Orthorhombic K2VW5O18 from first principles

The starting structure is that of RbW3O9 (P2), with the W on one of its sites replaced by V, and Rb replaced by K.

Method
VASP relaxed the atoms and the lattice in PBE+U, with PBE PAW potentials (O, K_sv, V_pv, W_sv), a 520 eV cutoff, Gaussian smearing of 0.05 eV, U = 3.25 eV on V d, U = 6.2 eV on W d and 4×3×4 k-points along the computed cell's own vectors. r2SCAN was run once at that geometry, with no U, from the same starting spins. The spins are collinear and spin–orbit coupling is left out, so no moment has an orbital part. An atom's moment is the part within a sphere round it, so the atoms' moments needn't add up to the cell's. In a test, such moments on V to Ni lay typically 0.2 to 0.4 μB from measured ordered moments.

Computing times, on virtual CPUs of a shared Intel Xeon server
Method | k-points | Work | Runs | Total CPU time
PBE+U (VASP) | 4×3×4 | 1 cell of 26 atoms, relaxed | 3 | 72 min
r2SCAN (VASP) | 4×3×4 | 1 cell of 26 atoms, fixed geometry | 1 | 73 min
A total includes any relaxation, mostly from another method's geometry, and further runs for band edges, spin states, other properties or references, whose cells and meshes can differ.

A machine-learned potential finds that the relaxed structure, once disturbed, distorts and gains about 7 meV per atom or more. The PBE+U formation energy is against the pure elements, each relaxed by the same method but with no U on V or W. It includes the fitted corrections of Wang et al. (2021) that the Materials Project uses: −0.687 eV for each O, −1.700 eV for each V and −4.438 eV for each W. In a test on known compounds, such values lay typically 0.05 eV per atom from measured enthalpies, and over 0.18 in one case of ten. It doesn't show whether the crystal is stable against other compounds.

Structure
The crystal is orthorhombic (Cmmm). Its 26-atom cell in extended XYZ format, in Å:
26
Lattice="7.491 0 -0.0109 0 7.7296 0 -3.7361 0 6.4602" pbc="T T T"
O 3.746 3.879 -0.005
O -1.868 7.678 3.23
O 0 7.713 0
O 0 3.879 0
O -1.868 3.914 3.23
O 3.746 7.713 -0.005
O -0.516 1.931 1.834
O 1.874 5.796 0.514
O 4.209 5.796 1.857
O 4.271 1.931 4.615
O 1.874 1.931 0.569
O 1.881 5.796 5.935
O -0.458 5.796 1.864
O -0.454 5.796 4.592
O 4.213 5.796 4.586
O 1.881 1.931 5.88
O 4.267 1.931 1.827
O -0.512 1.931 4.622
K 1.877 3.772 3.225
K 1.877 0.09 3.225
V -1.868 1.931 3.23
W 0 5.796 0
W -1.868 5.796 3.23
W 3.746 1.931 -0.005
W 0 1.931 0
W 3.746 5.796 -0.005

Spin moments in μB, in the same order of atoms:
PBE+U: 0.00 −0.01 0.00 0.00 −0.01 0.00 −0.02 0.00 0.00 −0.02 0.00 0.00 0.00 0.00 0.00 0.00 −0.02 −0.02 0.00 0.00 0.96 0.02 0.04 0.03 0.03 0.02
r2SCAN: 0.00 −0.03 0.00 0.00 −0.03 0.00 −0.03 0.00 0.00 −0.03 −0.01 0.00 0.00 0.00 0.00 −0.01 −0.03 −0.03 0.00 0.00 0.74 0.03 0.08 0.05 0.05 0.03

Results
Net spin moment of the 26-atom cell: PBE+U gives 1.00 μB, r2SCAN gives 0.83 μB
Formation energy: PBE+U gives −2.278 eV/atom
Volume: PBE+U gives 14.37 Å³ per atom

In PBE+U the state given has parallel spins, and a gap at the computed k-points. Its spins started with sizes of 3 μB on V and 0.6 μB on W. The crystal was relaxed from a start with parallel spins. No other order was tried, so the true one is left open. The relaxation kept the symmetry of the atoms and their starting spins. Any distortions of under 0.02 Å were then averaged out. The crystal started in the space group P2 and ended in Cmmm.